Triclinic NbMoWS6 from first principles

NbMoWS6 was built from NbW2S6 (Cm; itself made from WS2 by substitution) by replacing 50% of the W by Mo in an ordered pattern.

Method
We optimised the atoms and lattice with plane-wave PBE+D3(BJ) in GPAW.

Computing times, on virtual CPUs of a shared server
Method | k-points | One run
PBE+D3(BJ) (GPAW) | 7×7×5 | 2.8 min on 8 CPUs
rSCAN (Quantum ESPRESSO) | 7×7×5 | not given
One run is the wall time to compute the 9-atom cell from scratch, at fixed geometry with those k-points, plus any analysis of its bands, orbitals and charges, which differs between methods.

The density of states is a broadened average over interpolated bands, and can be 20% or more from the value at the Fermi level itself. The orbitals' densities at the program's own Fermi level add up to more than the PBE+D3(BJ) density of states. Two such values in three are over 10% too low, and some by half. The formation energy's elemental references include the S8 molecule.

Properties
Property | PBE+D3(BJ)
Formation energy (eV/atom) | −1.061
Volume per atom (Å³) | 17.44
Density of states within 0.4 eV of E_F (states/eV per atom) | 0.32

It has no band gap in PBE+D3(BJ), and the states at the Fermi level are mainly Mo d, S p, Nb d and W d. The tight-binding model GFN1-xTB disagrees on the density of states within 0.4 eV of E_F, giving 0.49 states/eV per atom.

Structure
The crystal is triclinic (P1). Its primitive cell in extended XYZ format, in Å:
9
Lattice="2.7807 -4.8167 0.0005 2.7807 4.8167 0.0005 -1.852 0 5.8595" pbc="T T T"
S 1.89 0.003 1.568
S 0.034 0.003 4.318
S 1.837 3.179 1.568
S 2.769 -1.634 4.318
S 1.833 -3.182 1.568
S 2.765 1.632 4.318
Nb 0 0 0.012
Mo 2.781 -1.606 0.01
W 2.78 1.606 0.01